Crystal record: Ba2SrZr2HfO9 (P-3m1)

Ba2SrZr2HfO9 was modelled from Ba3Zr2PbO9 (P-3m1) by replacing 33.3% of the Ba by Sr in an ordered pattern, then replacing Pb by Hf.

Structure relaxed by HSE06 in the program VASP. Also run on that structure: SCAN (VASP). Relaxed separately: r2SCAN (VASP) and the machine-learned potential SevenNet-0.

Computing times, on virtual CPUs of a shared Intel Xeon server
Method | k-points | One run
HSE06 (VASP) | 3×3×2 | 10 min on 16 CPUs
r2SCAN (VASP) | 5×5×4 | 4.2 min on 2 CPUs
SCAN (VASP) | 5×5×4 | 12 min on 1 CPU
mTASK (VASP) | 5×5×4 | 7.3 min on 1 CPU
HSEsol (VASP) | 3×3×2 | 6.6 min on 16 CPUs
G0W0@r2SCAN (VASP) | 3×3×2 | 15 min on 16 CPUs
evGW@r2SCAN (VASP) | 2×2×2 | 9.2 min on 16 CPUs
G0W0+BSE (VASP) | 5×5×3 | 18 min on 16 CPUs
SevenNet-0 | n/a | under 1 s on 1 CPU
One run is the wall time to compute the 15-atom cell from scratch, at fixed geometry with those k-points, plus any analysis of its bands, orbitals and charges, which differs between methods. Semilocal runs correct the energies, forces and stresses of HSE06 (VASP) for a coarse k-mesh, and a single run's time leaves them out. The time of a method with +BSE in its name includes its semilocal bands and screening, but not the run whose gap it borrows.

The HSE06 k-mesh is coarse, which can put its gap about 0.05 eV off.

The crystal is trigonal, P-3m1 (No. 164), with a = 5.890 Å, c = 7.207 Å. Its sites are O 3e (0, 1/2, 0), 6i (0.3293, 0.1647, 0.332); Zr 2d (2/3, 1/3, 0.167); Sr 1a (0, 0, 0); Ba 2d (1/3, 2/3, 0.331); Hf 1b (0, 0, 1/2). Hf has 6 O at 2.07 Å; Zr has 6 O at 2.08 to 2.09 Å.

Property | HSE06 | r2SCAN | SevenNet-0 | SCAN
Band gap (eV) | 4.88 | 3.87 | n/a | 3.87
Formation energy (eV/atom) | −3.487 | −3.668 | −3.307 | n/a
Volume per atom (Å³) | 14.43 | 14.54 | 15.00 | n/a
Bulk modulus (GPa) | n/a | n/a | 157 | n/a
Harmonic-mean electron mass (m_e) | 0.483 | 0.511 | n/a | 0.505
Harmonic-mean hole mass (m_e) | 1.20 | n/a | n/a | 1.26

In HSE06 the gap is indirect; the valence edge is mainly O p; the conduction edge is mainly Zr d and Hf d. evGW@r2SCAN tends to overestimate gaps. The self-consistent evGW@r2SCAN in the program VASP gives a band gap of 5.52 eV. Excitons were added by the Bethe-Salpeter equation (G0W0+BSE, in VASP), on r2SCAN bands moved rigidly to the gap of G0W0@r2SCAN. The equation's k-mesh and limited bands can put its refractive index 5% off, or 10% near the absorption edge. Too narrow a borrowed gap puts the excitons too low by as much, and an index too high. In G0W0+BSE, the mean refractive index at 589 nm is 2.11.

At 0 K, SevenNet-0 finds it unstable, with imaginary vibration at the zone centre (down to 91i cm⁻¹).